Relaxed structures: CHBr3

Hydrostatic pressure was applied to CHBr3. The atoms and the lattice relaxed at each pressure.

CHBr3 (P63), relaxed in HSE06+D3 (VASP):
{"group": "P6_3", "cell": {"a": 6.46, "c": 7.355}, "sites": [["Br", "6c", 0.0703, 0.7056, 0.5024], ["C", "2b", "1/3", "2/3", 0.5782], ["H", "2b", "1/3", "2/3", 0.7256]]}

CHBr3 (P63), relaxed in LDA (SIESTA):
{"group": "P6_3", "cell": {"a": 5.962, "c": 6.358}, "sites": [["Br", "6c", 0.0441, 0.7059, 0.4933], ["C", "2b", "1/3", "2/3", 0.5772], ["H", "2b", "1/3", "2/3", 0.7539]]}

CHBr3 (P63), at 2 GPa, relaxed in HSE06+D3 (VASP):
{"group": "P6_3", "cell": {"a": 6.116, "c": 6.68}, "sites": [["Br", "6c", 0.0534, 0.7031, 0.497], ["C", "2b", "1/3", "2/3", 0.5789], ["H", "2b", "1/3", "2/3", 0.741]]}

CHBr3 (P63), at 2 GPa, relaxed in rVV10 (our DFT code):
{"group": "P6_3", "cell": {"a": 6.07, "c": 6.508}, "sites": [["Br", "6c", 0.0429, 0.701, 0.4951], ["C", "2b", "1/3", "2/3", 0.5792], ["H", "2b", "1/3", "2/3", 0.7466]]}

CHBr3 (P63), at 2 GPa, relaxed in r2SCAN+D3(BJ) (our DFT code):
{"group": "P6_3", "cell": {"a": 6.063, "c": 6.524}, "sites": [["Br", "6c", 0.0451, 0.6976, 0.4957], ["C", "2b", "1/3", "2/3", 0.5791], ["H", "2b", "1/3", "2/3", 0.7449]]}

CHBr3 (P63), at 2 GPa, relaxed in LDA (SIESTA):
{"group": "P6_3", "cell": {"a": 5.853, "c": 6.168}, "sites": [["Br", "6c", 0.0357, 0.7006, 0.492], ["C", "2b", "1/3", "2/3", 0.5766], ["H", "2b", "1/3", "2/3", 0.7585]]}

CHBr3 (P63), at 4 GPa, relaxed in HSE06+D3 (VASP):
{"group": "P6_3", "cell": {"a": 5.966, "c": 6.398}, "sites": [["Br", "6c", 0.0447, 0.7001, 0.4948], ["C", "2b", "1/3", "2/3", 0.5787], ["H", "2b", "1/3", "2/3", 0.7479]]}

CHBr3 (P63), at 4 GPa, relaxed in rVV10 (our DFT code):
{"group": "P6_3", "cell": {"a": 5.961, "c": 6.317}, "sites": [["Br", "6c", 0.0362, 0.6981, 0.4938], ["C", "2b", "1/3", "2/3", 0.5788], ["H", "2b", "1/3", "2/3", 0.7509]]}

CHBr3 (P63), at 4 GPa, relaxed in r2SCAN+D3(BJ) (our DFT code):
{"group": "P6_3", "cell": {"a": 5.941, "c": 6.312}, "sites": [["Br", "6c", 0.0381, 0.6952, 0.4941], ["C", "2b", "1/3", "2/3", 0.5787], ["H", "2b", "1/3", "2/3", 0.7498]]}

CHBr3 (P63), at 4 GPa, relaxed in LDA (SIESTA):
{"group": "P6_3", "cell": {"a": 5.776, "c": 6.036}, "sites": [["Br", "6c", 0.03, 0.6973, 0.4912], ["C", "2b", "1/3", "2/3", 0.5758], ["H", "2b", "1/3", "2/3", 0.7615]]}

CHBr3 (P63), at 8 GPa, relaxed in HSE06+D3 (VASP):
{"group": "P6_3", "cell": {"a": 5.785, "c": 6.086}, "sites": [["Br", "6c", 0.0338, 0.6959, 0.4926], ["C", "2b", "1/3", "2/3", 0.5779], ["H", "2b", "1/3", "2/3", 0.7552]]}

CHBr3 (P63), at 8 GPa, relaxed in rVV10 (our DFT code):
{"group": "P6_3", "cell": {"a": 5.816, "c": 6.074}, "sites": [["Br", "6c", 0.0275, 0.6944, 0.4924], ["C", "2b", "1/3", "2/3", 0.5777], ["H", "2b", "1/3", "2/3", 0.7561]]}

CHBr3 (P63), at 8 GPa, relaxed in r2SCAN+D3(BJ) (our DFT code):
{"group": "P6_3", "cell": {"a": 5.786, "c": 6.053}, "sites": [["Br", "6c", 0.0292, 0.6923, 0.4926], ["C", "2b", "1/3", "2/3", 0.5777], ["H", "2b", "1/3", "2/3", 0.7556]]}

CHBr3 (P63), at 8 GPa, relaxed in LDA (SIESTA):
{"group": "P6_3", "cell": {"a": 5.659, "c": 5.852}, "sites": [["Br", "6c", 0.0218, 0.6929, 0.4905], ["C", "2b", "1/3", "2/3", 0.5743], ["H", "2b", "1/3", "2/3", 0.7652]]}
